Relaxed structures: CdSn3Te4

Films of CdSn3Te4 with (110) faces were cut to different thicknesses. Each has the bulk's composition, and bare surfaces. Indices refer to the conventional cell of the ordered crystal (P4/mmm). On the cubic axes of the simpler crystal in which Cd and Sn aren't told apart, (110) is of the type {100}. The in-plane lattice was held at the bulk's, and all atoms relaxed.

The (110) surface of CdSn3Te4 (P4/mmm), 6.2 Å film, relaxed in r2SCAN:
16
Lattice="12.5903 0 0 0 6.2943 0 0 0 16.1043" pbc="T T F"
Te 0 0 6.303
Te 2.982 3.147 6.465
Te 9.608 3.147 6.465
Te 6.295 0 6.56
Sn 3.071 0 6.705
Sn 9.52 0 6.705
Sn 6.295 3.147 6.663
Cd 0 3.147 6.93
Cd 0 0 9.175
Sn 6.295 0 9.441
Sn 3.071 3.147 9.399
Sn 9.52 3.147 9.399
Te 6.295 3.147 9.545
Te 2.982 0 9.639
Te 9.608 0 9.639
Te 0 3.147 9.802

The (110) surface of CdSn3Te4 (P4/mmm), 6.2 Å film, relaxed in PBEsol:
16
Lattice="12.4454 0 0 0 6.2075 0 0 0 16.1043" pbc="T T F"
Te 0 0 6.331
Te 2.969 3.104 6.429
Te 9.477 3.104 6.429
Te 6.223 0 6.514
Sn 6.223 3.104 6.706
Sn 3.049 0 6.755
Sn 9.396 0 6.755
Cd 0 3.104 6.915
Cd 0 0 9.189
Sn 3.049 3.104 9.349
Sn 9.396 3.104 9.349
Sn 6.223 0 9.398
Te 6.223 3.104 9.59
Te 2.969 0 9.675
Te 9.477 0 9.675
Te 0 3.104 9.774

The (110) surface of CdSn3Te4 (P4/mmm), 9.3 Å film, relaxed in r2SCAN:
24
Lattice="12.5903 0 0 0 6.2943 0 0 0 19.2086" pbc="T T F"
Te 3.003 3.147 6.441
Te 9.587 3.147 6.441
Te 6.295 0 6.482
Sn 3.129 0 6.58
Sn 9.461 0 6.58
Sn 6.295 3.147 6.577
Te 0 0 6.677
Cd 0 3.147 6.705
Cd 0 0 9.604
Te 3.14 0 9.604
Sn 6.295 0 9.604
Te 9.451 0 9.604
Te 0 3.147 9.604
Sn 3.076 3.147 9.604
Te 6.295 3.147 9.604
Sn 9.515 3.147 9.604
Te 0 0 12.531
Cd 0 3.147 12.504
Sn 3.129 0 12.628
Sn 9.461 0 12.628
Sn 6.295 3.147 12.632
Te 6.295 0 12.726
Te 3.003 3.147 12.768
Te 9.587 3.147 12.768

The (110) surface of CdSn3Te4 (P4/mmm), 9.3 Å film, relaxed in PBEsol:
24
Lattice="12.4454 0 0 0 6.2075 0 0 0 19.2086" pbc="T T F"
Te 6.223 0 6.511
Te 2.978 3.104 6.48
Te 9.468 3.104 6.48
Sn 3.099 0 6.608
Sn 9.347 0 6.608
Sn 6.223 3.104 6.602
Te 0 0 6.71
Cd 0 3.104 6.73
Cd 0 0 9.604
Te 3.099 0 9.604
Sn 6.223 0 9.604
Te 9.346 0 9.604
Te 0 3.104 9.604
Sn 3.053 3.104 9.604
Te 6.223 3.104 9.604
Sn 9.392 3.104 9.604
Te 0 0 12.499
Cd 0 3.104 12.479
Sn 3.099 0 12.6
Sn 9.347 0 12.6
Sn 6.223 3.104 12.606
Te 6.223 0 12.697
Te 2.978 3.104 12.729
Te 9.468 3.104 12.729

The (110) surface of CdSn3Te4 (P4/mmm), 12.4 Å film, relaxed in r2SCAN:
32
Lattice="12.5903 0 0 0 6.2943 0 0 0 22.3128" pbc="T T F"
Te 6.295 0 6.38
Te 2.96 3.147 6.368
Te 9.63 3.147 6.368
Sn 6.295 3.147 6.53
Te 0 0 6.577
Sn 3.094 0 6.582
Sn 9.497 0 6.582
Cd 0 3.147 6.82
Sn 6.295 0 9.347
Sn 3.1 3.147 9.373
Te 6.295 3.147 9.448
Sn 9.49 3.147 9.373
Cd 0 0 9.486
Te 3.11 0 9.53
Te 9.481 0 9.53
Te 0 3.147 9.776
Te 0 0 12.537
Cd 0 3.147 12.827
Te 3.11 3.147 12.782
Te 9.481 3.147 12.782
Sn 3.1 0 12.94
Te 6.295 0 12.865
Sn 9.49 0 12.94
Sn 6.295 3.147 12.966
Cd 0 0 15.493
Te 0 3.147 15.736
Sn 3.094 3.147 15.731
Sn 9.497 3.147 15.731
Sn 6.295 0 15.783
Te 2.96 0 15.945
Te 9.63 0 15.945
Te 6.295 3.147 15.933

The (110) surface of CdSn3Te4 (P4/mmm), 12.4 Å film, relaxed in PBEsol:
32
Lattice="12.4454 0 0 0 6.2075 0 0 0 22.3128" pbc="T T F"
Te 6.223 0 6.432
Te 2.967 3.104 6.407
Te 9.478 3.104 6.407
Te 0 0 6.611
Sn 6.223 3.104 6.616
Sn 3.079 0 6.685
Sn 9.366 0 6.685
Cd 0 3.104 6.869
Sn 6.223 0 9.42
Sn 3.071 3.104 9.41
Sn 9.374 3.104 9.41
Cd 0 0 9.5
Te 3.08 0 9.623
Te 9.366 0 9.623
Te 6.223 3.104 9.554
Te 0 3.104 9.795
Te 0 0 12.518
Te 3.08 3.104 12.69
Te 9.366 3.104 12.69
Te 6.223 0 12.759
Cd 0 3.104 12.813
Sn 3.071 0 12.903
Sn 9.374 0 12.903
Sn 6.223 3.104 12.893
Cd 0 0 15.444
Sn 3.079 3.104 15.628
Sn 9.366 3.104 15.628
Sn 6.223 0 15.696
Te 0 3.104 15.702
Te 2.967 0 15.905
Te 9.478 0 15.905
Te 6.223 3.104 15.881

The (110) surface of CdSn3Te4 (P4/mmm), 15.5 Å film, relaxed in r2SCAN:
40
Lattice="12.5903 0 0 0 6.2943 0 0 0 25.4171" pbc="T T F"
Te 6.295 0 6.399
Te 2.975 3.147 6.395
Te 9.615 3.147 6.395
Sn 6.295 3.147 6.496
Te 0 0 6.645
Sn 3.099 0 6.551
Sn 9.491 0 6.551
Cd 0 3.147 6.793
Sn 6.295 0 9.442
Te 3.108 0 9.532
Te 9.482 0 9.532
Sn 3.093 3.147 9.468
Te 6.295 3.147 9.465
Sn 9.497 3.147 9.468
Cd 0 0 9.589
Te 0 3.147 9.739
Te 0 0 12.709
Sn 3.146 0 12.709
Te 6.295 0 12.709
Sn 9.444 0 12.709
Cd 0 3.147 12.709
Te 3.102 3.147 12.709
Sn 6.295 3.147 12.709
Te 9.488 3.147 12.709
Te 0 3.147 15.678
Cd 0 0 15.828
Te 3.108 0 15.885
Te 9.482 0 15.885
Sn 3.093 3.147 15.949
Sn 9.497 3.147 15.949
Sn 6.295 0 15.975
Te 6.295 3.147 15.952
Cd 0 3.147 18.624
Te 0 0 18.772
Sn 3.099 0 18.866
Sn 9.491 0 18.866
Sn 6.295 3.147 18.921
Te 6.295 0 19.018
Te 2.975 3.147 19.022
Te 9.615 3.147 19.022

The (110) surface of CdSn3Te4 (P4/mmm), 15.5 Å film, relaxed in PBEsol:
40
Lattice="12.4454 0 0 0 6.2075 0 0 0 25.4171" pbc="T T F"
Te 6.223 0 6.45
Te 2.969 3.104 6.458
Te 9.476 3.104 6.458
Sn 3.076 0 6.634
Sn 9.37 0 6.634
Sn 6.223 3.104 6.572
Te 0 0 6.71
Cd 0 3.104 6.863
Sn 6.223 0 9.494
Sn 3.065 3.104 9.514
Te 6.223 3.104 9.531
Sn 9.381 3.104 9.514
Cd 0 0 9.642
Te 3.081 0 9.59
Te 9.365 0 9.59
Te 0 3.104 9.774
Te 0 0 12.709
Sn 3.104 0 12.709
Te 6.223 0 12.709
Sn 9.341 0 12.709
Cd 0 3.104 12.709
Te 3.072 3.104 12.709
Sn 6.223 3.104 12.709
Te 9.373 3.104 12.709
Te 0 3.104 15.643
Cd 0 0 15.775
Te 3.081 0 15.827
Te 9.365 0 15.827
Sn 6.223 0 15.924
Sn 3.065 3.104 15.903
Te 6.223 3.104 15.886
Sn 9.381 3.104 15.903
Cd 0 3.104 18.554
Te 0 0 18.707
Sn 3.076 0 18.783
Sn 9.37 0 18.783
Sn 6.223 3.104 18.845
Te 6.223 0 18.967
Te 2.969 3.104 18.959
Te 9.476 3.104 18.959
